Relaxed structures: SrF2

In SrF2, a fraction x of the Sr atoms was replaced by Hg. Every composition used one cell of 12 atoms with 4 of these sites, and the atoms and the lattice relaxed.

Sr3HgF8 (Pm-3m), relaxed in PBEsol (VASP):
{"group": "Pm-3m", "cell": {"a": 5.715}, "sites": [["F", "8g", 0.2471, 0.2471, 0.2471], ["Hg", "1a", 0, 0, 0], ["Sr", "3c", 0, 0.5, 0.5]]}

Sr3HgF8 (Pm-3m), relaxed in LDA (GPAW):
{"group": "Pm-3m", "cell": {"a": 5.62}, "sites": [["F", "8g", 0.2468, 0.2468, 0.2468], ["Hg", "1a", 0, 0, 0], ["Sr", "3c", 0, 0.5, 0.5]]}

SrHgF4 (P4/mmm), relaxed in r2SCAN (VASP):
{"group": "P4/mmm", "cell": {"a": 4.021, "c": 5.668}, "sites": [["F", "4i", 0, 0.5, 0.2571], ["Hg", "1d", 0.5, 0.5, 0.5], ["Sr", "1a", 0, 0, 0]]}

SrHgF4 (P4/mmm), relaxed in LDA (SIESTA):
{"group": "P4/mmm", "cell": {"a": 3.941, "c": 5.531}, "sites": [["F", "4i", 0, 0.5, 0.2571], ["Hg", "1d", 0.5, 0.5, 0.5], ["Sr", "1a", 0, 0, 0]]}

SrHg3F8 (Pm-3m), unstable to distortion according to a learned potential, relaxed in PBEsol (VASP):
{"group": "Pm-3m", "cell": {"a": 5.605}, "sites": [["F", "8g", 0.2464, 0.2464, 0.2464], ["Hg", "3d", 0, 0, 0.5], ["Sr", "1b", 0.5, 0.5, 0.5]]}

SrHg3F8 (Pm-3m), unstable to distortion according to a learned potential, relaxed in LDA (SIESTA):
{"group": "Pm-3m", "cell": {"a": 5.503}, "sites": [["F", "8g", 0.246, 0.246, 0.246], ["Hg", "3d", 0, 0, 0.5], ["Sr", "1b", 0.5, 0.5, 0.5]]}
